Cubic BaCu2 from first principles

This crystal was built from BaPd2 (Fd-3m) by replacing Pd by Cu.

How was it computed?
Our DFT code relaxed the cell in r2SCAN, with our DFT code's soft PAW datasets, plane waves to 500 eV, Gaussian smearing of 0.1 eV. A copy was also relaxed with PBEsol (our DFT code).

Computing times, on virtual CPUs of a shared AMD EPYC server
Method | k-points | One run
r2SCAN (our DFT code) | 8×8×8 | 26 s on 1 CPU
PBEsol (our DFT code) | 8×8×8 | 19 s on 1 CPU
r2SCAN+rVV10 (our DFT code) | 8×8×8 | 20 s on 1 CPU
OFR2 (VASP) | 8×8×8 | not given
HSE06 (our DFT code) | 7×7×7 | 33 s on 6 CPUs
One run is the wall time to compute the 6-atom cell from scratch, at fixed geometry with those k-points, plus any analysis of its bands, orbitals and charges, which differs between methods.

A machine-learned potential finds that this structure, once disturbed, distorts and gains at least 115 meV per atom. The plasma energy is the unscreened one, from the bands' slopes on the Fermi surface, which was sampled on a fine grid of its own, and not on the k-mesh. It is not the plasmon's energy, which is shifted by transitions between bands. Among metals that have been measured, Drude fits to optical data mostly come within 10% of such values for simple and noble metals. They are up to about 40% lower for transition metals and their compounds, and lower still for strongly correlated ones. The product ρλ of resistivity and mean free path follows from the Fermi surface alone, which was sampled on a fine grid of its own, and not on the k-mesh. It assumes one mean free path λ for all electrons, and gives neither ρ nor λ by itself. The smaller it is, the less resistivity a thin film's or wire's surfaces add. As a guide to real films it is rough: among metals that have been measured, fits to resistivity against thickness match it for some, and are larger for most, at times tenfold.

What does the calculation predict?
Property | Method and value
Formation energy (eV/atom) | r2SCAN gives 0.195, PBEsol gives 0.153
Volume per atom (Å³) | r2SCAN gives 21.05, PBEsol gives 19.91
Drude plasma energy (mean over directions), in eV | r2SCAN gives 2.49, PBEsol gives 2.76
Resistivity times mean free path, ρλ (mean over directions), in 10⁻¹⁶ Ω m² | r2SCAN gives 32.4, PBEsol gives 28.0

It has no band gap in r2SCAN, and the states at the Fermi level are mainly Cu s and Ba d. It has none in HSE06 either.

What is known of its stability?
At 0 K, PBEsol finds it unstable, with imaginary vibration at the zone centre (down to 50i cm⁻¹). In r2SCAN it is unstable against its elements.

Where are the atoms?
The crystal is cubic (Fd-3m). Its primitive cell in JSON:
{"lattice_angstrom": [[0.0, 3.9822, 3.9822], [3.9822, 0.0, 3.9822], [3.9822, 3.9822, 0.0]], "species": ["Cu", "Cu", "Cu", "Cu", "Ba", "Ba"], "fractional": [[0.125, 0.125, 0.125], [0.625, 0.125, 0.125], [0.125, 0.125, 0.625], [0.125, 0.625, 0.125], [0.75, 0.75, 0.75], [0.5, 0.5, 0.5]]}